Relaxed structures: La3Pt4

In La3Pt4, one Pt atom in 16 (site 2 of 3) was replaced by Co or Pd. All runs used one cell of 28 atoms, in which the atoms and the lattice relaxed.

La3Pt4 (R-3), relaxed in HSE06:
{"group": "R-3", "cell": {"a": 13.944, "c": 5.813}, "sites": [["La", "18f", 0.0423, 0.8334, 0.2404], ["Pt", "3a", 0, 0, 0], ["Pt", "3b", 0, 0, 0.5], ["Pt", "18f", 0.0536, 0.6086, 0.3875]]}

La3Pt4 (R-3), relaxed in HISS:
{"group": "R-3", "cell": {"a": 13.978, "c": 5.81}, "sites": [["La", "18f", 0.0427, 0.8337, 0.2403], ["Pt", "3a", 0, 0, 0], ["Pt", "3b", 0, 0, 0.5], ["Pt", "18f", 0.0524, 0.608, 0.387]]}

Co substituting for Pt (site 2 of 3) in La3Pt4 (R-3), 1 in 16, relaxed in r2SCAN:
{"group": "R-3", "cell": {"a": 13.878, "c": 11.665}, "sites": [["Co", "3a", 0, 0, 0], ["La", "18f", 0.0402, 0.8346, 0.6303], ["La", "18f", 0.042, 0.8344, 0.1249], ["Pt", "3b", 0, 0, 0.5], ["Pt", "6c", 0, 0, 0.2361], ["Pt", "18f", 0.0549, 0.6102, 0.5543], ["Pt", "18f", 0.056, 0.61, 0.0559]]}

Co substituting for Pt (site 2 of 3) in La3Pt4 (R-3), 1 in 16, relaxed in PBEsol:
{"group": "R-3", "cell": {"a": 13.679, "c": 11.534}, "sites": [["Co", "3a", 0, 0, 0], ["La", "18f", 0.0425, 0.834, 0.6294], ["La", "18f", 0.0427, 0.8366, 0.1255], ["Pt", "3b", 0, 0, 0.5], ["Pt", "6c", 0, 0, 0.2436], ["Pt", "18f", 0.0549, 0.6101, 0.5539], ["Pt", "18f", 0.0562, 0.7794, 0.3875]]}

Co substituting for Pt (site 2 of 3) in La3Pt4 (R-3), 1 in 16, relaxed in HSE06:
{"group": "R-3", "cell": {"a": 13.856, "c": 11.679}, "sites": [["Co", "3a", 0, 0, 0], ["La", "18f", 0.041, 0.8372, 0.126], ["La", "18f", 0.0419, 0.8331, 0.6291], ["Pt", "3b", 0, 0, 0.5], ["Pt", "6c", 0, 0, 0.2468], ["Pt", "18f", 0.0536, 0.6097, 0.5549], ["Pt", "18f", 0.0555, 0.6102, 0.055]]}

Co substituting for Pt (site 2 of 3) in La3Pt4 (R-3), 1 in 16, relaxed in HISS:
{"group": "R-3", "cell": {"a": 13.872, "c": 11.703}, "sites": [["Co", "3a", 0, 0, 0], ["La", "18f", 0.0413, 0.8378, 0.1268], ["La", "18f", 0.0428, 0.8331, 0.6288], ["Pt", "3b", 0, 0, 0.5], ["Pt", "6c", 0, 0, 0.249], ["Pt", "18f", 0.0524, 0.609, 0.5555], ["Pt", "18f", 0.0542, 0.6095, 0.0553]]}

Pd substituting for Pt (site 2 of 3) in La3Pt4 (R-3), 1 in 16, relaxed in r2SCAN:
{"group": "R-3", "cell": {"a": 13.923, "c": 11.677}, "sites": [["La", "18f", 0.0417, 0.834, 0.6301], ["La", "18f", 0.0421, 0.8314, 0.1305], ["Pd", "3a", 0, 0, 0], ["Pt", "3b", 0, 0, 0.5], ["Pt", "6c", 0, 0, 0.2468], ["Pt", "18f", 0.0542, 0.6089, 0.0569], ["Pt", "18f", 0.0566, 0.6097, 0.5568]]}

Pd substituting for Pt (site 2 of 3) in La3Pt4 (R-3), 1 in 16, relaxed in PBEsol:
{"group": "R-3", "cell": {"a": 13.717, "c": 11.561}, "sites": [["La", "18f", 0.0432, 0.8345, 0.6301], ["La", "18f", 0.0435, 0.8322, 0.1306], ["Pd", "3a", 0, 0, 0], ["Pt", "3b", 0, 0, 0.5], ["Pt", "6c", 0, 0, 0.2474], ["Pt", "18f", 0.055, 0.6094, 0.0559], ["Pt", "18f", 0.0566, 0.7805, 0.8892]]}

Pd substituting for Pt (site 2 of 3) in La3Pt4 (R-3), 1 in 16, relaxed in HSE06:
{"group": "R-3", "cell": {"a": 13.928, "c": 11.657}, "sites": [["La", "18f", 0.0423, 0.8339, 0.6303], ["La", "18f", 0.0425, 0.8318, 0.1313], ["Pd", "3a", 0, 0, 0], ["Pt", "3b", 0, 0, 0.5], ["Pt", "6c", 0, 0, 0.2486], ["Pt", "18f", 0.0533, 0.6086, 0.0568], ["Pt", "18f", 0.0555, 0.6091, 0.557]]}

Pd substituting for Pt (site 2 of 3) in La3Pt4 (R-3), 1 in 16, relaxed in HISS:
{"group": "R-3", "cell": {"a": 13.959, "c": 11.658}, "sites": [["La", "18f", 0.0427, 0.834, 0.6302], ["La", "18f", 0.0428, 0.8321, 0.1315], ["Pd", "3a", 0, 0, 0], ["Pt", "3b", 0, 0, 0.5], ["Pt", "6c", 0, 0, 0.2495], ["Pt", "18f", 0.0521, 0.608, 0.057], ["Pt", "18f", 0.0543, 0.6084, 0.5573]]}
